PtNiAuZn (F-43m)

PtNiAuZn was modelled from PdNiAuZn (F-43m; itself made from PdAuCu2 by substitution) by replacing Pd by Pt.

The geometry is from PBEsol (VASP, 500 eV cutoff) under symmetry constraints. Values from the machine-learned potential PET-OMat-S follow a separate relaxation.

Computing times, on virtual CPUs of a shared server
Method | k-points | One run
PBEsol (VASP) | 11×11×11 | 56 s on 1 CPU
r2SCAN (VASP) | 11×11×11 | 3.5 min on 2 CPUs
PET-OMat-S | n/a | under 1 s on 1 CPU
One run is the wall time to compute the 4-atom cell from scratch, at fixed geometry with those k-points, plus any analysis of its bands, orbitals and charges, which differs between methods.

A machine-learned potential finds that this structure, once disturbed, distorts and gains at least 26 meV per atom. The density of states is a broadened average over interpolated bands, and can be 20% or more from the value at the Fermi level itself. The orbitals' densities at the program's own Fermi level add up to more than the PBEsol density of states. Two such values in three are over 10% too low, and some by half. The properties listed below are for a state with no moment on Ni. The Fermi velocity is from interpolated bands, which at times puts it 10 to 20% too low.

Method | Formation energy (eV/atom) | Volume per atom (Å³) | Density of states at E_F (states/eV per atom) | Mean Fermi velocity (10⁵ m/s)
PBEsol | −0.177 | 13.84 | 0.60 | 4.6
PET-OMat-S | −0.188 | 14.44 | n/a | n/a

It has no band gap in PBEsol, and the states at the Fermi level are mainly Ni d and Pt d.

At 0 K, PET-OMat-S finds it unstable against strain.

The crystal is cubic (F-43m). Its primitive cell in JSON:
{"lattice_angstrom": [[0.0, 3.0247, 3.0247], [3.0247, 0.0, 3.0247], [3.0247, 3.0247, 0.0]], "species": ["Ni", "Zn", "Pt", "Au"], "fractional": [[0.25, 0.25, 0.25], [0.75, 0.75, 0.75], [0.5, 0.5, 0.5], [0.0, 0.0, 0.0]]}